Relaxed structures: In3Al2As3Sb2

One point defect at a time was put into In3Al2As3Sb2: Al vacancy (next to 3 As and 1 Sb); In vacancy (next to 3 As and 1 Sb); In interstitial. The perfect cell has 30 atoms. Its lattice was held, and the atoms relaxed.

In3Al2As3Sb2 (Cm), relaxed in PBE (VASP):
{"group": "Cm", "cell": {"a": 7.586, "b": 4.38, "c": 18.112, "beta": 98.03}, "sites": [["Al", "2a", 0.0512, 0, 0.1526], ["Al", "2a", 0.1501, 0.5, 0.9513], ["As", "2a", 0.1043, 0.5, 0.8131], ["As", "2a", 0.2972, 0.5, 0.3914], ["As", "2a", 0.3975, 0, 0.1911], ["In", "2a", 0.2544, 0, 0.7635], ["In", "2a", 0.3464, 0.5, 0.5396], ["In", "2a", 0.4472, 0, 0.3412], ["Sb", "2a", 0.0003, 0, 0.0021], ["Sb", "2a", 0.2012, 0, 0.6042]]}

A neutral Al vacancy (next to 3 As and 1 Sb) in In3Al2As3Sb2 (Cm), 30-atom cell, spin-polarized, relaxed in PBE (VASP):
29
Lattice="6.5699 -3.7931 0 6.5699 3.7931 0 -2.19 1.2644 17.9346" pbc="T T T"
Sb 4.374 0.003 0.036
Sb 8.755 0.003 0.036
Sb -0.006 0.003 0.435
Al 4.389 0.001 2.749
Al 8.764 -0.008 2.749
As 2.334 -1.347 3.34
As 6.573 -1.137 3.329
As 4.272 2.462 3.329
In 2.188 -1.263 5.99
In 6.567 -1.273 5.981
In 4.386 2.536 5.981
As 2.184 1.263 6.945
As 6.569 1.27 6.945
As 4.389 -2.534 6.965
In 4.38 -2.529 9.626
In 2.188 1.267 9.601
In 6.567 1.265 9.601
Sb 0.008 -0.005 10.842
Sb 4.378 0.011 10.842
Sb 8.75 -0.004 10.842
In 0.01 -0.006 13.736
In 4.378 0.016 13.741
In 8.745 -0.006 13.741
As 2.211 -1.277 14.649
As 6.542 -1.279 14.65
As 4.379 2.56 14.65
Al 2.257 -1.303 17.165
Al 6.493 -1.303 17.166
Al 4.375 2.615 17.166

A neutral In vacancy (next to 3 As and 1 Sb) in In3Al2As3Sb2 (Cm), 30-atom cell, relaxed in PBE (VASP):
29
Lattice="6.5699 -3.7931 0 6.5699 3.7931 0 -2.19 1.2644 17.9346" pbc="T T T"
Al -0.007 0.004 2.697
Al 4.385 0.003 2.691
Al 8.759 -0.006 2.691
As 2.195 -1.267 3.402
As 6.57 -1.26 3.417
As 4.377 2.527 3.417
In 2.188 -1.263 6.11
In 6.569 -1.267 6.121
In 4.381 2.531 6.121
As 4.384 -2.531 7.045
As 2.185 1.259 7.043
As 6.572 1.272 7.043
In 4.525 -2.613 9.719
In 2.044 1.175 9.716
In 6.574 1.435 9.716
Sb 4.388 0.001 10.9
Sb 8.763 -0.007 10.9
Sb 0.003 -0.002 11.35
In 4.385 0.006 13.854
In 8.758 -0.008 13.854
As 6.569 -1.507 14.458
As 2 -1.155 14.461
As 4.589 2.651 14.458
Al 2.177 -1.257 16.917
Al 6.563 -1.266 16.911
Al 4.378 2.536 16.911
Sb 4.377 -2.527 17.921
Sb 2.183 1.268 17.917
Sb 6.563 1.269 17.917

A neutral In interstitial in In3Al2As3Sb2 (Cm), 30-atom cell, relaxed in PBE (VASP):
31
Lattice="6.5699 -3.7931 0 6.5699 3.7931 0 -2.19 1.2644 17.9346" pbc="T T T"
Sb 4.383 0.005 0.059
Sb 8.756 0.002 0.123
Sb 6.567 3.788 0.059
Al 4.391 -0.002 2.752
Al 8.764 -0.002 2.791
Al 6.577 3.785 2.752
As 2.204 -1.259 3.391
As 6.572 -1.279 3.391
As 4.383 2.527 3.392
In 6.552 -1.291 6.056
In 2.205 -1.236 6.056
In 4.346 2.548 6.058
As 6.559 1.271 6.821
As 2.176 1.277 6.958
As 10.932 1.27 6.958
In 6.575 1.261 9.436
In 4.385 -2.531 9.597
In 2.194 1.261 9.597
Sb 0 0.034 10.82
Sb 4.35 -0.018 10.82
Sb 8.794 -0.02 10.816
In 6.572 1.263 12.529
In 4.167 -0.132 13.792
In 8.977 -0.126 13.786
In 0.008 0.251 13.792
As 6.573 -1.095 14.677
As 4.529 2.443 14.661
As 8.615 2.441 14.677
Al 6.569 -1.247 17.15
Al 4.398 2.518 17.134
Al 8.744 2.521 17.15
